Relaxed structures: InSe

In InSe, every In atom was replaced by Al or Ga. Each began in the structure of InSe, and the atoms and the lattice relaxed within its symmetry.

InSe (R3m), relaxed in optB88-vdW (SIESTA):
{"group": "R3m", "cell": {"a": 4.117, "c": 25.224}, "sites": [["In", "3a", 0, 0, 0.0018], ["In", "3a", 0, 0, 0.8897], ["Se", "3a", 0, 0, 0.5051], ["Se", "3a", 0, 0, 0.7197]]}

AlSe (R3m), relaxed in optB88-vdW (SIESTA):
{"group": "R3m", "cell": {"a": 3.81, "c": 24.751}, "sites": [["Al", "3a", 0, 0, 0.0018], ["Al", "3a", 0, 0, 0.1066], ["Se", "3a", 0, 0, 0.2878], ["Se", "3a", 0, 0, 0.4873]]}
